Relaxed structures: SrPb2F6

Films of SrPb2F6 with (001) faces were cut to different thicknesses. Each has the bulk's composition, and bare surfaces. Indices refer to the conventional cell of the ordered crystal (Immm). On the cubic axes of the simpler crystal in which Sr and Pb aren't told apart, (001) is of the type {110}. The in-plane lattice was held at the bulk's, and all atoms relaxed.

SrPb2F6 (Immm), relaxed in PBEsol:
{"group": "Immm", "cell": {"a": 4.139, "b": 5.855, "c": 12.406}, "sites": [["F", "4h", 0, 0.2564, 0.5], ["F", "8l", 0, 0.247, 0.1642], ["Pb", "4i", 0, 0, 0.3343], ["Sr", "2a", 0, 0, 0]]}

SrPb2F6 (Immm), relaxed in r2SCAN+rVV10+SOC:
{"group": "Immm", "cell": {"a": 4.135, "b": 5.85, "c": 12.397}, "sites": [["F", "4h", 0, 0.256, 0.5], ["F", "8l", 0, 0.2472, 0.1643], ["Pb", "4i", 0, 0, 0.3342], ["Sr", "2a", 0, 0, 0]]}

The (001) surface of SrPb2F6 (Immm), 6.2 Å film, relaxed in HSE06:
9
Lattice="5.9074 0 0 0 4.1768 0 0 0 17.1117" pbc="T T F"
Pb 0 0 6.591
F 1.377 2.088 6.678
F 4.531 2.088 6.678
F 1.393 0 8.556
F 4.514 0 8.556
Sr 2.954 2.088 8.556
F 1.377 2.088 10.434
F 4.531 2.088 10.434
Pb 0 0 10.521

The (001) surface of SrPb2F6 (Immm), 6.2 Å film, relaxed in PBEsol:
9
Lattice="5.8549 0 0 0 4.1393 0 0 0 17.1117" pbc="T T F"
Pb 0 0 6.599
F 1.372 2.07 6.679
F 4.483 2.07 6.679
F 1.396 0 8.556
F 4.459 0 8.556
Sr 2.927 2.07 8.556
F 1.372 2.07 10.432
F 4.483 2.07 10.432
Pb 0 0 10.512

The (001) surface of SrPb2F6 (Immm), 6.2 Å film, relaxed in r2SCAN:
9
Lattice="5.8811 0 0 0 4.1567 0 0 0 17.1117" pbc="T T F"
Pb 0 0 6.589
F 1.37 2.078 6.688
F 4.511 2.078 6.688
F 1.385 0 8.556
F 4.496 0 8.556
Sr 2.941 2.078 8.556
F 1.37 2.078 10.424
F 4.511 2.078 10.424
Pb 0 0 10.522

The (001) surface of SrPb2F6 (Immm), 6.2 Å film, relaxed in r2SCAN+rVV10+SOC:
9
Lattice="5.8509 0 0 0 4.1351 0 0 0 17.1117" pbc="T T F"
Pb 0 0 6.589
F 1.365 2.068 6.695
F 4.486 2.068 6.695
F 1.373 0 8.556
F 4.478 0 8.556
Sr 2.925 2.068 8.556
F 1.365 2.068 10.417
F 4.486 2.068 10.417
Pb 0 0 10.523

The (001) surface of SrPb2F6 (Immm), 12.4 Å film, relaxed in HSE06:
18
Lattice="5.9074 0 0 0 4.1768 0 0 0 23.315" pbc="T T F"
Pb 0 0 6.59
F 1.376 2.088 6.629
F 4.532 2.088 6.629
Sr 2.954 2.088 8.446
F 1.457 0 8.5
F 4.45 0 8.5
Pb 0 0 10.647
F 1.5 2.088 10.583
F 4.407 2.088 10.583
F 1.454 0 12.732
F 4.454 0 12.732
Pb 2.954 2.088 12.668
F 1.497 2.088 14.815
F 4.411 2.088 14.815
Sr 0 0 14.869
F 1.578 0 16.686
F 4.33 0 16.686
Pb 2.954 2.088 16.725

The (001) surface of SrPb2F6 (Immm), 12.4 Å film, relaxed in PBEsol:
18
Lattice="5.8549 0 0 0 4.1393 0 0 0 23.315" pbc="T T F"
Pb 0 0 6.628
F 1.372 2.07 6.657
F 4.483 2.07 6.657
F 1.452 0 8.534
F 4.402 0 8.534
Sr 2.927 2.07 8.477
F 1.487 2.07 10.588
F 4.368 2.07 10.588
Pb 0 0 10.654
F 1.441 0 12.727
F 4.414 0 12.727
Pb 2.927 2.07 12.661
Sr 0 0 14.838
F 1.475 2.07 14.781
F 4.38 2.07 14.781
F 1.555 0 16.658
F 4.299 0 16.658
Pb 2.927 2.07 16.687

The (001) surface of SrPb2F6 (Immm), 12.4 Å film, relaxed in r2SCAN:
18
Lattice="5.8811 0 0 0 4.1567 0 0 0 23.315" pbc="T T F"
Pb 0 0 6.598
F 1.369 2.078 6.656
F 4.512 2.078 6.656
F 1.448 0 8.513
F 4.433 0 8.513
Sr 2.941 2.078 8.474
Pb 0 0 10.644
F 1.492 2.078 10.586
F 4.389 2.078 10.586
F 1.448 0 12.729
F 4.433 0 12.729
Pb 2.941 2.078 12.671
Sr 0 0 14.841
F 1.493 2.078 14.802
F 4.388 2.078 14.802
F 1.571 0 16.659
F 4.31 0 16.659
Pb 2.941 2.078 16.716

The (001) surface of SrPb2F6 (Immm), 12.4 Å film, relaxed in r2SCAN+rVV10+SOC:
18
Lattice="5.8509 0 0 0 4.1351 0 0 0 23.315" pbc="T T F"
Pb 0 0 6.611
F 1.364 2.068 6.679
F 4.487 2.068 6.679
F 1.437 0 8.526
F 4.414 0 8.526
Sr 2.925 2.068 8.493
Pb 0 0 10.646
F 1.485 2.068 10.59
F 4.366 2.068 10.59
F 1.44 0 12.725
F 4.411 0 12.725
Pb 2.925 2.068 12.669
Sr 0 0 14.822
F 1.488 2.068 14.789
F 4.363 2.068 14.789
F 1.561 0 16.636
F 4.29 0 16.636
Pb 2.925 2.068 16.704

The (001) surface of SrPb2F6 (Immm), 18.6 Å film, relaxed in HSE06:
27
Lattice="5.9074 0 0 0 4.1768 0 0 0 29.5183" pbc="T T F"
Pb 0 0 6.558
F 1.376 2.088 6.603
F 4.532 2.088 6.603
Sr 2.954 2.088 8.425
F 1.455 0 8.47
F 4.453 0 8.47
Pb 0 0 10.601
F 1.497 2.088 10.553
F 4.41 2.088 10.553
F 1.459 0 12.703
F 4.449 0 12.703
Pb 2.954 2.088 12.673
Sr 0 0 14.759
F 1.441 2.088 14.759
F 4.467 2.088 14.759
F 1.459 0 16.815
F 4.449 0 16.815
Pb 2.954 2.088 16.845
Pb 0 0 18.917
F 1.497 2.088 18.966
F 4.41 2.088 18.966
F 1.455 0 21.048
F 4.453 0 21.048
Sr 2.954 2.088 21.093
F 1.376 2.088 22.915
F 4.532 2.088 22.915
Pb 0 0 22.961

The (001) surface of SrPb2F6 (Immm), 18.6 Å film, relaxed in PBEsol:
27
Lattice="5.8549 0 0 0 4.1393 0 0 0 29.5183" pbc="T T F"
Pb 0 0 6.625
F 1.372 2.07 6.66
F 4.483 2.07 6.66
F 1.451 0 8.532
F 4.404 0 8.532
Sr 2.927 2.07 8.485
Pb 0 0 10.639
F 1.486 2.07 10.59
F 4.369 2.07 10.59
F 1.445 0 12.722
F 4.41 0 12.722
Pb 2.927 2.07 12.692
Sr 0 0 14.759
F 1.425 2.07 14.759
F 4.43 2.07 14.759
F 1.445 0 16.796
F 4.41 0 16.796
Pb 2.927 2.07 16.826
Pb 0 0 18.879
F 1.486 2.07 18.929
F 4.369 2.07 18.929
F 1.451 0 20.987
F 4.404 0 20.987
Sr 2.927 2.07 21.034
Pb 0 0 22.893
F 1.372 2.07 22.858
F 4.483 2.07 22.858

The (001) surface of SrPb2F6 (Immm), 18.6 Å film, relaxed in r2SCAN:
27
Lattice="5.8811 0 0 0 4.1567 0 0 0 29.5183" pbc="T T F"
Pb 0 0 6.581
F 1.369 2.078 6.644
F 4.512 2.078 6.644
F 1.446 0 8.497
F 4.435 0 8.497
Sr 2.941 2.078 8.466
Pb 0 0 10.617
F 1.491 2.078 10.572
F 4.39 2.078 10.572
F 1.453 0 12.711
F 4.428 0 12.711
Pb 2.941 2.078 12.684
Sr 0 0 14.759
F 1.434 2.078 14.759
F 4.447 2.078 14.759
F 1.453 0 16.807
F 4.428 0 16.807
Pb 2.941 2.078 16.834
Pb 0 0 18.902
F 1.491 2.078 18.946
F 4.39 2.078 18.946
F 1.446 0 21.021
F 4.435 0 21.021
Sr 2.941 2.078 21.053
Pb 0 0 22.937
F 1.369 2.078 22.874
F 4.512 2.078 22.874

The (001) surface of SrPb2F6 (Immm), 18.6 Å film, relaxed in r2SCAN+rVV10+SOC:
27
Lattice="5.8509 0 0 0 4.1351 0 0 0 29.5183" pbc="T T F"
Pb 0 0 6.61
F 1.364 2.068 6.683
F 4.487 2.068 6.683
F 1.436 0 8.526
F 4.415 0 8.526
Sr 2.925 2.068 8.501
Pb 0 0 10.636
F 1.484 2.068 10.593
F 4.366 2.068 10.593
F 1.445 0 12.722
F 4.405 0 12.722
Pb 2.925 2.068 12.695
Sr 0 0 14.759
F 1.426 2.068 14.759
F 4.425 2.068 14.759
F 1.445 0 16.796
F 4.405 0 16.796
Pb 2.925 2.068 16.823
Pb 0 0 18.882
F 1.484 2.068 18.925
F 4.366 2.068 18.925
F 1.436 0 20.992
F 4.415 0 20.992
Sr 2.925 2.068 21.018
F 1.364 2.068 22.835
F 4.487 2.068 22.835
Pb 0 0 22.908
